Crystal record: K2PbHfO4 (P-3m1)

This crystal was derived from Ag2PbHfO4 (P-3m1; itself made from ScAgO2 by substitution) by replacing Ag by K.

Structure relaxed by PBEsol in a DFT program. Relaxed separately: the machine-learned potential MACE-MPA-0.

Computing times, on virtual CPUs of a shared Intel Xeon (Granite Rapids) server
Method | k-points | One run
PBEsol | 12×12×3 | 60 s on 1 CPU
r2SCAN | 12×12×3 | 48 s on 1 CPU
MACE-MPA-0 | n/a | under 1 s on 1 CPU
One run is the wall time to compute the 8-atom cell from scratch, at fixed geometry with those k-points, plus any analysis of its bands, orbitals and charges, which differs between methods.

A machine-learned potential finds that this structure, once disturbed, distorts and gains at least 241 meV per atom. The density of states is a broadened average over interpolated bands, and can be 20% or more from the value at the Fermi level itself.

The crystal is trigonal (P-3m1). Its primitive cell in JSON:
{"lattice_angstrom": [[3.4638, 0.0, 0.0], [-1.7319, 2.9998, 0.0], [0.0, 0.0, 14.2024]], "species": ["O", "O", "O", "O", "K", "K", "Hf", "Pb"], "fractional": [[0.3333, 0.6667, 0.4392], [0.6667, 0.3333, 0.9164], [0.3333, 0.6667, 0.0836], [0.6667, 0.3333, 0.5608], [0.6667, 0.3333, 0.7446], [0.3333, 0.6667, 0.2554], [0.0, 0.0, 0.5], [0.0, 0.0, 0.0]]}

Property | PBEsol | MACE-MPA-0
Formation energy (eV/atom) | −1.574 | −1.702
Volume per atom (Å³) | 18.45 | 18.71
Density of states at E_F (states/eV per atom) | 0.73 | n/a

It has no band gap in PBEsol, and the states at the Fermi level are mainly Hf d and O p.

At 0 K, MACE-MPA-0 finds it unstable, with imaginary vibration at the zone centre (down to 79i cm⁻¹).